Relaxed structures: InGaTe2

In InGaTe2, one In atom in 8 was replaced by Na or P. All runs used one cell of 32 atoms, in which the atoms and the lattice relaxed.

InGaTe2 (I4/mcm), relaxed in MS-PBEl (VASP):
{"group": "I4/mcm", "cell": {"a": 8.498, "c": 6.77}, "sites": [["Ga", "4b", 0, 0.5, 0.25], ["In", "4a", 0, 0, 0.25], ["Te", "8h", 0.1716, 0.3284, 0.5]]}

Na substituting for In in InGaTe2 (I4/mcm), 1 in 8, relaxed in r2SCAN (VASP) (doubtful: the cell's symmetry or starting geometry may have kept it from a lower structure):
{"group": "I422", "cell": {"a": 11.997, "c": 13.602}, "sites": [["Ga", "8g", 0.2483, 0.2483, 0.5], ["Ga", "8j", 0.2498, 0.2502, 0.25], ["In", "2a", 0, 0, 0], ["In", "4c", 0, 0.5, 0], ["In", "4d", 0, 0.5, 0.25], ["In", "4e", 0, 0, 0.2426], ["Na", "2b", 0, 0, 0.5], ["Te", "16k", 0.0789, 0.2464, 0.3746], ["Te", "16k", 0.081, 0.2513, 0.8759]]}

Na substituting for In in InGaTe2 (I4/mcm), 1 in 8, relaxed in PBEsol (VASP) (doubtful: the cell's symmetry or starting geometry may have kept it from a lower structure):
{"group": "I422", "cell": {"a": 11.632, "c": 13.408}, "sites": [["Ga", "8g", 0.2486, 0.2486, 0.5], ["Ga", "8j", 0.2491, 0.2509, 0.25], ["In", "2a", 0, 0, 0], ["In", "4c", 0, 0.5, 0], ["In", "4d", 0, 0.5, 0.25], ["In", "4e", 0, 0, 0.2452], ["Na", "2b", 0, 0, 0.5], ["Te", "16k", 0.0713, 0.2472, 0.3753], ["Te", "16k", 0.0736, 0.2507, 0.8754]]}

P substituting for In in InGaTe2 (I4/mcm), 1 in 8, spin-polarized, relaxed in r2SCAN (VASP) (doubtful: the cell's symmetry or starting geometry may have kept it from a lower structure):
{"group": "I422", "cell": {"a": 11.97, "c": 13.528}, "sites": [["Ga", "8g", 0.2483, 0.2483, 0], ["Ga", "8j", 0.2481, 0.2519, 0.25], ["In", "2a", 0, 0, 0], ["In", "4c", 0, 0.5, 0], ["In", "4d", 0, 0.5, 0.25], ["In", "4e", 0, 0, 0.3019], ["P", "2b", 0, 0, 0.5], ["Te", "16k", 0.079, 0.2462, 0.8731], ["Te", "16k", 0.0795, 0.2544, 0.3765]]}

P substituting for In in InGaTe2 (I4/mcm), 1 in 8, spin-polarized, relaxed in PBEsol (VASP) (doubtful: the cell's symmetry or starting geometry may have kept it from a lower structure):
{"group": "I422", "cell": {"a": 11.577, "c": 13.284}, "sites": [["Ga", "8g", 0.2476, 0.2476, 0], ["Ga", "8j", 0.2472, 0.2528, 0.25], ["In", "2a", 0, 0, 0], ["In", "4c", 0, 0.5, 0], ["In", "4d", 0, 0.5, 0.25], ["In", "4e", 0, 0, 0.2903], ["P", "2b", 0, 0, 0.5], ["Te", "16k", 0.0706, 0.2454, 0.8726], ["Te", "16k", 0.0708, 0.2516, 0.3785]]}

P substituting for In in InGaTe2 (I4/mcm), 1 in 8, spin-polarized, relaxed in MS-PBEl (VASP) (doubtful: the cell's symmetry or starting geometry may have kept it from a lower structure):
{"group": "I422", "cell": {"a": 11.903, "c": 13.5}, "sites": [["Ga", "8g", 0.2493, 0.2493, 0], ["Ga", "8j", 0.2485, 0.2515, 0.25], ["In", "2a", 0, 0, 0], ["In", "4c", 0, 0.5, 0], ["In", "4d", 0, 0.5, 0.25], ["In", "4e", 0, 0, 0.2999], ["P", "2b", 0, 0, 0.5], ["Te", "16k", 0.0767, 0.2469, 0.8742], ["Te", "16k", 0.0767, 0.2535, 0.3763]]}
